Relaxed structures: In2GaAlSb4

Biaxial strain was applied to In2GaAlSb4 in the (001) plane. Positive strain is tensile. Indices refer to the conventional cell of the ordered crystal (Amm2). On the tetragonal axes of the simpler crystal in which Al and Ga aren't told apart, (001) is of the type {001}. The atoms and the rest of the lattice relaxed, so that the only stress is the imposed one.

In2GaAlSb4 (Amm2), relaxed in LDA (Quantum ESPRESSO):
{"group": "Amm2", "cell": {"a": 4.439, "b": 8.856, "c": 12.508}, "sites": [["Al", "2b", 0.5, 0, 0.5001], ["Ga", "2b", 0.5, 0, 0.9998], ["In", "4d", 0, 0.2499, 0.2499], ["Sb", "2a", 0, 0, 0.3834], ["Sb", "2a", 0, 0, 0.8835], ["Sb", "4e", 0.5, 0.2489, 0.1166]]}

In2GaAlSb4 (Amm2), relaxed in vdW-DF-C09 (SIESTA):
{"group": "Amm2", "cell": {"a": 4.506, "b": 8.991, "c": 12.726}, "sites": [["Al", "2b", 0.5, 0, 0.5001], ["Ga", "2b", 0.5, 0, 0.9998], ["In", "4d", 0, 0.2497, 0.2499], ["Sb", "2a", 0, 0, 0.3837], ["Sb", "2a", 0, 0, 0.8832], ["Sb", "4e", 0.5, 0.2495, 0.1167]]}

In2GaAlSb4 (Amm2), -0.5% biaxial strain in the (001) plane, relaxed in r2SCAN (VASP):
{"group": "Amm2", "cell": {"a": 4.474, "b": 8.938, "c": 12.77}, "sites": [["Al", "2b", 0.5, 0, 0.4998], ["Ga", "2b", 0.5, 0, 0.0003], ["In", "4d", 0, 0.2497, 0.25], ["Sb", "2a", 0, 0, 0.3834], ["Sb", "2a", 0, 0, 0.8836], ["Sb", "4e", 0.5, 0.2495, 0.1165]]}

In2GaAlSb4 (Amm2), -0.5% biaxial strain in the (001) plane, relaxed in PBEsol (VASP):
{"group": "Amm2", "cell": {"a": 4.463, "b": 8.904, "c": 12.715}, "sites": [["Al", "2b", 0.5, 0, 0.5001], ["Ga", "2b", 0.5, 0, 0.9997], ["In", "4d", 0, 0.25, 0.7499], ["Sb", "2a", 0, 0, 0.3833], ["Sb", "2a", 0, 0, 0.8836], ["Sb", "4e", 0.5, 0.2488, 0.1167]]}

In2GaAlSb4 (Amm2), +0.5% biaxial strain in the (001) plane, relaxed in r2SCAN (VASP):
{"group": "Amm2", "cell": {"a": 4.519, "b": 9.028, "c": 12.644}, "sites": [["Al", "2b", 0.5, 0, 0.4999], ["Ga", "2b", 0.5, 0, 0.0002], ["In", "4d", 0, 0.2496, 0.25], ["Sb", "2a", 0, 0, 0.3836], ["Sb", "2a", 0, 0, 0.8834], ["Sb", "4e", 0.5, 0.2494, 0.1164]]}

In2GaAlSb4 (Amm2), +0.5% biaxial strain in the (001) plane, relaxed in PBEsol (VASP):
{"group": "Amm2", "cell": {"a": 4.508, "b": 8.994, "c": 12.582}, "sites": [["Al", "2b", 0.5, 0, 0.5003], ["Ga", "2b", 0.5, 0, 0.9996], ["In", "4d", 0, 0.2499, 0.2499], ["Sb", "2a", 0, 0, 0.3835], ["Sb", "2a", 0, 0, 0.8835], ["Sb", "4e", 0.5, 0.2488, 0.1166]]}

In2GaAlSb4 (Amm2), +1% biaxial strain in the (001) plane, relaxed in r2SCAN (VASP):
{"group": "Amm2", "cell": {"a": 4.541, "b": 9.073, "c": 12.58}, "sites": [["Al", "2b", 0.5, 0, 0.5], ["Ga", "2b", 0.5, 0, 0.0001], ["In", "4d", 0, 0.2495, 0.25], ["Sb", "2a", 0, 0, 0.3838], ["Sb", "2a", 0, 0, 0.8833], ["Sb", "4e", 0.5, 0.2493, 0.1164]]}

In2GaAlSb4 (Amm2), +1% biaxial strain in the (001) plane, relaxed in PBEsol (VASP):
{"group": "Amm2", "cell": {"a": 4.531, "b": 9.038, "c": 12.514}, "sites": [["Al", "2b", 0.5, 0, 0.5003], ["Ga", "2b", 0.5, 0, 0.9996], ["In", "4d", 0, 0.2498, 0.2499], ["Sb", "2a", 0, 0, 0.3836], ["Sb", "2a", 0, 0, 0.8834], ["Sb", "4e", 0.5, 0.2487, 0.1166]]}

In2GaAlSb4 (Amm2), +1% biaxial strain in the (001) plane, relaxed in LDA (Quantum ESPRESSO):
{"group": "Amm2", "cell": {"a": 4.483, "b": 8.945, "c": 12.371}, "sites": [["Al", "2b", 0.5, 0, 0.5003], ["Ga", "2b", 0.5, 0, 0.9996], ["In", "4d", 0, 0.2497, 0.25], ["Sb", "2a", 0, 0, 0.3836], ["Sb", "2a", 0, 0, 0.8834], ["Sb", "4e", 0.5, 0.2487, 0.1166]]}

In2GaAlSb4 (Amm2), +1% biaxial strain in the (001) plane, relaxed in vdW-DF-C09 (SIESTA):
{"group": "Amm2", "cell": {"a": 4.551, "b": 9.082, "c": 12.589}, "sites": [["Al", "2b", 0.5, 0, 0.5003], ["Ga", "2b", 0.5, 0, 0.9996], ["In", "4d", 0, 0.2495, 0.2499], ["Sb", "2a", 0, 0, 0.384], ["Sb", "2a", 0, 0, 0.883], ["Sb", "4e", 0.5, 0.2494, 0.1166]]}

In2GaAlSb4 (Amm2), +1% biaxial strain in the (001) plane, other dimensions held, relaxed in r2SCAN (VASP):
{"group": "Amm2", "cell": {"a": 4.541, "b": 9.073, "c": 12.707}, "sites": [["Al", "2b", 0.5, 0, 0.5001], ["Ga", "2b", 0.5, 0, 0.9999], ["In", "4d", 0, 0.2494, 0.25], ["Sb", "2a", 0, 0, 0.3837], ["Sb", "2a", 0, 0, 0.8832], ["Sb", "4e", 0.5, 0.2493, 0.1165]]}

In2GaAlSb4 (Amm2), +1% biaxial strain in the (001) plane, other dimensions held, relaxed in PBEsol (VASP):
{"group": "Amm2", "cell": {"a": 4.531, "b": 9.038, "c": 12.649}, "sites": [["Al", "2b", 0.5, 0, 0.5003], ["Ga", "2b", 0.5, 0, 0.9997], ["In", "4d", 0, 0.2499, 0.25], ["Sb", "2a", 0, 0, 0.3834], ["Sb", "2a", 0, 0, 0.8834], ["Sb", "4e", 0.5, 0.2488, 0.1167]]}
